Computed properties of ScRuZn2 (I4/mmm)

ScRuZn2 was derived from YRuZn2 (I4/mmm) by replacing Y by Sc.

We optimised the atoms and lattice with plane-wave r2SCAN in our DFT code, keeping the symmetry. For comparison we relaxed it with PBEsol (our DFT code).

Computing times, on virtual CPUs of a shared AMD EPYC server
Method | k-points | One run
r2SCAN (our DFT code) | 12×12×12 | 47 s on 1 CPU
PBEsol (our DFT code) | 12×12×12 | 40 s on 1 CPU
OFR2 (VASP) | 12×12×12 | not given
revTPSS (VASP) | 12×12×12 | not given
HSE06 (our DFT code) | 10×10×10 | 35 s on 6 CPUs
HSEsol (our DFT code) | 10×10×10 | 55 s on 6 CPUs
PBEsol+DMFT (w2dynamics) | 14×14×14 | not given
One run is the wall time to compute the 4-atom cell from scratch, at fixed geometry with those k-points, plus any analysis of its bands, orbitals and charges, which differs between methods. DMFT's k-points and times are for primitive cells, which can have fewer atoms, and one run covers its bands and all the iterations of its loop.

The plasma energy is the unscreened one, from the bands' slopes on the Fermi surface, which was sampled on a fine grid of its own, and not on the k-mesh. It is not the plasmon's energy, which is shifted by transitions between bands. Among metals that have been measured, Drude fits to optical data mostly come within 10% of such values for simple and noble metals. They are up to about 40% lower for transition metals and their compounds, and lower still for strongly correlated ones. The mean over directions is a root mean square. The resistivity is only the part that phonons cause in a perfect, ordered crystal, by the Boltzmann equation with harmonic phonons and no thermal expansion. In tests, half of 74 compounds measured 1.1 to 2 times r2SCAN's value, or 1.2 to 2.1 times PBEsol's, in part from their defects. A quarter measured more, carbides often several times as much, and a few about a third less than was computed. The mean over directions is the inverse of the mean conductivity, and is near a polycrystal's value.

data_ScRuZn2
_symmetry_space_group_name_H-M 'I4/mmm'
_symmetry_Int_Tables_number 139
_cell_length_a 3.81
_cell_length_b 3.81
_cell_length_c 8.242
_cell_angle_alpha 90
_cell_angle_beta 90
_cell_angle_gamma 90
loop_
_atom_site_label
_atom_site_fract_x
_atom_site_fract_y
_atom_site_fract_z
Zn1 0 0.5 0.25
Sc1 0 0 0
Ru1 0 0 0.5

Formation energy (eV/atom): r2SCAN gives −0.445, PBEsol gives −0.402
Volume per atom (Å³): r2SCAN gives 14.95, PBEsol gives 14.66
Resistivity from phonons at 300 K (mean over directions), in μΩ cm: r2SCAN gives 15.3, PBEsol gives 13.4
Drude plasma energy (mean over directions), in eV: r2SCAN gives 5.08, PBEsol gives 5.03

It has no band gap in r2SCAN. It has none in HSE06 or HSEsol either. Dynamical mean-field theory (PBEsol+DMFT in w2dynamics; U = 4.7 eV and J = 0.62 eV on Ru d) describes the paramagnet at 600 K. Such results depend on U and J. The paramagnet is a Fermi liquid. It has a mass enhancement of 1.1 and no large unscreened d moment.

At 0 K, r2SCAN finds no imaginary vibration in a supercell of 500 atoms.